Relaxed structures: Sn2SSe3

Superlattices of Sn2SSe3 and Zr2SSe3 were built with (0001) interfaces. Each has n planes of Sn and then n of Zr, and n was varied. Each stands free: its atoms and lattice relaxed, so the two kinds of layer share one in-plane lattice. The two pure crystals are given unstrained, in the same structure.

Sn2SSe3 (P3m1), relaxed in PBE+D3(BJ) (VASP):
{"group": "P3m1", "cell": {"a": 3.798, "c": 11.908}, "sites": [["S", "1a", 0, 0, 0.8712], ["Se", "1a", 0, 0, 0.368], ["Se", "1c", "2/3", "1/3", 0.1269], ["Se", "1c", "2/3", "1/3", 0.638], ["Sn", "1b", "1/3", "2/3", 0.5033], ["Sn", "1b", "1/3", "2/3", 0.9926]]}

ZrSnSSe3 (P3m1), 1 + 1 superlattice, relaxed in PBE+D3(BJ) (VASP):
{"group": "P3m1", "cell": {"a": 3.759, "c": 11.978}, "sites": [["S", "1a", 0, 0, 0.8774], ["Se", "1a", 0, 0, 0.3661], ["Se", "1c", "2/3", "1/3", 0.1271], ["Se", "1c", "2/3", "1/3", 0.6363], ["Sn", "1b", "1/3", "2/3", 0.5013], ["Zr", "1b", "1/3", "2/3", 0.9918]]}

ZrSnSSe3 (P3m1), 2 + 2 superlattice, relaxed in PBE+D3(BJ) (VASP):
{"group": "P3m1", "cell": {"a": 3.754, "c": 23.891}, "sites": [["S", "1a", 0, 0, 0.4398], ["S", "1a", 0, 0, 0.9338], ["Se", "1a", 0, 0, 0.1834], ["Se", "1a", 0, 0, 0.6843], ["Se", "1c", "2/3", "1/3", 0.0624], ["Se", "1c", "2/3", "1/3", 0.3191], ["Se", "1c", "2/3", "1/3", 0.5652], ["Se", "1c", "2/3", "1/3", 0.8176], ["Sn", "1b", "1/3", "2/3", 0.2513], ["Sn", "1b", "1/3", "2/3", 0.9947], ["Zr", "1b", "1/3", "2/3", 0.4974], ["Zr", "1b", "1/3", "2/3", 0.751]]}
